Relaxed structures: TiMnCrO6

In TiMnCrO6, every Ti atom was replaced by Mo, Sn or Hf. Each began in the structure of TiMnCrO6, and the atoms and the lattice relaxed within its symmetry.

MoMnCrO6 (P312), spin-polarized, not the ground state, unstable to distortion according to a learned potential, relaxed in PBEsol (VASP) (doubtful):
{"group": "P312", "cell": {"a": 4.831, "c": 4.284}, "sites": [["Cr", "1c", "1/3", "2/3", 0], ["Mn", "1e", "2/3", "1/3", 0], ["Mo", "1b", 0, 0, 0.5], ["O", "6l", 0.3356, 0.0053, 0.242]]}

SnMnCrO6 (P312), spin-polarized, relaxed in PBEsol (VASP):
{"group": "P312", "cell": {"a": 4.875, "c": 4.422}, "sites": [["Cr", "1c", "1/3", "2/3", 0], ["Mn", "1e", "2/3", "1/3", 0], ["O", "6l", 0.3555, 0.0015, 0.2336], ["Sn", "1b", 0, 0, 0.5]]}

HfMnCrO6 (P312), spin-polarized, relaxed in PBEsol (VASP):
{"group": "P312", "cell": {"a": 4.848, "c": 4.502}, "sites": [["Cr", "1c", "1/3", "2/3", 0], ["Hf", "1b", 0, 0, 0.5], ["Mn", "1e", "2/3", "1/3", 0], ["O", "6l", 0.3498, 0.0018, 0.2302]]}

HfMnCrO6 (P312), held on the lattice of TiMnCrO6, spin-polarized, relaxed in r2SCAN (VASP):
{"group": "P312", "cell": {"a": 4.81, "c": 4.309}, "sites": [["Cr", "1c", "1/3", "2/3", 0], ["Hf", "1b", 0, 0, 0.5], ["Mn", "1e", "2/3", "1/3", 0], ["O", "6l", 0.3533, 0.0036, 0.2363]]}

HfMnCrO6 (P312), held on the lattice of TiMnCrO6, spin-polarized, relaxed in PBEsol (VASP):
{"group": "P312", "cell": {"a": 4.781, "c": 4.3}, "sites": [["Cr", "1c", "1/3", "2/3", 0], ["Hf", "1b", 0, 0, 0.5], ["Mn", "1e", "2/3", "1/3", 0], ["O", "6l", 0.3537, 0.0021, 0.2365]]}
